Relaxed structures: In2GaP2Bi

Biaxial strain was applied to In2GaP2Bi in the (0001) plane. Positive strain is tensile. Indices refer to the conventional cell of the ordered crystal (P3m1). The atoms and the rest of the lattice relaxed, so that the only stress is the imposed one.

In2GaP2Bi (P3m1), -0.5% biaxial strain in the (0001) plane, relaxed in r2SCAN (VASP):
{"group": "P3m1", "cell": {"a": 4.254, "c": 10.502}, "sites": [["Bi", "1c", "2/3", "1/3", 0.5932], ["Ga", "1b", "1/3", "2/3", 0.6919], ["In", "1a", 0, 0, 0.9938], ["In", "1c", "2/3", "1/3", 0.3164], ["P", "1a", 0, 0, 0.2383], ["P", "1b", "1/3", "2/3", 0.9163]]}

In2GaP2Bi (P3m1), -0.5% biaxial strain in the (0001) plane, relaxed in PBEsol (VASP):
{"group": "P3m1", "cell": {"a": 4.234, "c": 10.467}, "sites": [["Bi", "1c", "2/3", "1/3", 0.5924], ["Ga", "1b", "1/3", "2/3", 0.6923], ["In", "1a", 0, 0, 0.9941], ["In", "1c", "2/3", "1/3", 0.3159], ["P", "1a", 0, 0, 0.2384], ["P", "1b", "1/3", "2/3", 0.9168]]}

In2GaP2Bi (P3m1), -0.5% biaxial strain in the (0001) plane, relaxed in LDA (CP2K):
{"group": "P3m1", "cell": {"a": 4.201, "c": 10.369}, "sites": [["Bi", "1c", "2/3", "1/3", 0.593], ["Ga", "1b", "1/3", "2/3", 0.6908], ["In", "1a", 0, 0, 0.9941], ["In", "1c", "2/3", "1/3", 0.3171], ["P", "1a", 0, 0, 0.2389], ["P", "1b", "1/3", "2/3", 0.9161]]}

In2GaP2Bi (P3m1), -1% biaxial strain in the (0001) plane, relaxed in r2SCAN (VASP):
{"group": "P3m1", "cell": {"a": 4.232, "c": 10.522}, "sites": [["Bi", "1c", "2/3", "1/3", 0.5929], ["Ga", "1b", "1/3", "2/3", 0.6921], ["In", "1a", 0, 0, 0.9941], ["In", "1c", "2/3", "1/3", 0.3171], ["P", "1a", 0, 0, 0.238], ["P", "1b", "1/3", "2/3", 0.9158]]}

In2GaP2Bi (P3m1), -1% biaxial strain in the (0001) plane, relaxed in PBEsol (VASP):
{"group": "P3m1", "cell": {"a": 4.213, "c": 10.5}, "sites": [["Bi", "1c", "2/3", "1/3", 0.5919], ["Ga", "1b", "1/3", "2/3", 0.6928], ["In", "1a", 0, 0, 0.9945], ["In", "1c", "2/3", "1/3", 0.3164], ["P", "1a", 0, 0, 0.2379], ["P", "1b", "1/3", "2/3", 0.9164]]}

In2GaP2Bi (P3m1), -1% biaxial strain in the (0001) plane, relaxed in LDA (CP2K):
{"group": "P3m1", "cell": {"a": 4.18, "c": 10.4}, "sites": [["Bi", "1c", "2/3", "1/3", 0.5926], ["Ga", "1b", "1/3", "2/3", 0.6912], ["In", "1a", 0, 0, 0.9945], ["In", "1c", "2/3", "1/3", 0.3176], ["P", "1a", 0, 0, 0.2385], ["P", "1b", "1/3", "2/3", 0.9157]]}

In2GaP2Bi (P3m1), -1.5% biaxial strain in the (0001) plane, relaxed in r2SCAN (VASP):
{"group": "P3m1", "cell": {"a": 4.211, "c": 10.557}, "sites": [["Bi", "1c", "2/3", "1/3", 0.5924], ["Ga", "1b", "1/3", "2/3", 0.6927], ["In", "1a", 0, 0, 0.9946], ["In", "1c", "2/3", "1/3", 0.3173], ["P", "1a", 0, 0, 0.2375], ["P", "1b", "1/3", "2/3", 0.9156]]}

In2GaP2Bi (P3m1), -1.5% biaxial strain in the (0001) plane, relaxed in PBEsol (VASP):
{"group": "P3m1", "cell": {"a": 4.192, "c": 10.534}, "sites": [["Bi", "1c", "2/3", "1/3", 0.5914], ["Ga", "1b", "1/3", "2/3", 0.6933], ["In", "1a", 0, 0, 0.995], ["In", "1c", "2/3", "1/3", 0.3168], ["P", "1a", 0, 0, 0.2375], ["P", "1b", "1/3", "2/3", 0.916]]}

In2GaP2Bi (P3m1), -1.5% biaxial strain in the (0001) plane, relaxed in LDA (CP2K):
{"group": "P3m1", "cell": {"a": 4.159, "c": 10.432}, "sites": [["Bi", "1c", "2/3", "1/3", 0.5921], ["Ga", "1b", "1/3", "2/3", 0.6917], ["In", "1a", 0, 0, 0.9949], ["In", "1c", "2/3", "1/3", 0.318], ["P", "1a", 0, 0, 0.238], ["P", "1b", "1/3", "2/3", 0.9153]]}

In2GaP2Bi (P3m1), -1.5% biaxial strain in the (0001) plane, other dimensions held, relaxed in r2SCAN (VASP):
{"group": "P3m1", "cell": {"a": 4.211, "c": 10.484}, "sites": [["Bi", "1c", "2/3", "1/3", 0.5925], ["Ga", "1b", "1/3", "2/3", 0.6924], ["In", "1a", 0, 0, 0.9942], ["In", "1c", "2/3", "1/3", 0.3169], ["P", "1a", 0, 0, 0.238], ["P", "1b", "1/3", "2/3", 0.916]]}

In2GaP2Bi (P3m1), -1.5% biaxial strain in the (0001) plane, other dimensions held, relaxed in PBEsol (VASP):
{"group": "P3m1", "cell": {"a": 4.192, "c": 10.436}, "sites": [["Bi", "1c", "2/3", "1/3", 0.5917], ["Ga", "1b", "1/3", "2/3", 0.6926], ["In", "1a", 0, 0, 0.9945], ["In", "1c", "2/3", "1/3", 0.3165], ["P", "1a", 0, 0, 0.2381], ["P", "1b", "1/3", "2/3", 0.9165]]}

In2GaP2Bi (P3m1), -1.5% biaxial strain in the (0001) plane, other dimensions held, relaxed in LDA (CP2K):
{"group": "P3m1", "cell": {"a": 4.159, "c": 10.34}, "sites": [["Bi", "1c", "2/3", "1/3", 0.5923], ["Ga", "1b", "1/3", "2/3", 0.6911], ["In", "1a", 0, 0, 0.9945], ["In", "1c", "2/3", "1/3", 0.3176], ["P", "1a", 0, 0, 0.2386], ["P", "1b", "1/3", "2/3", 0.9158]]}
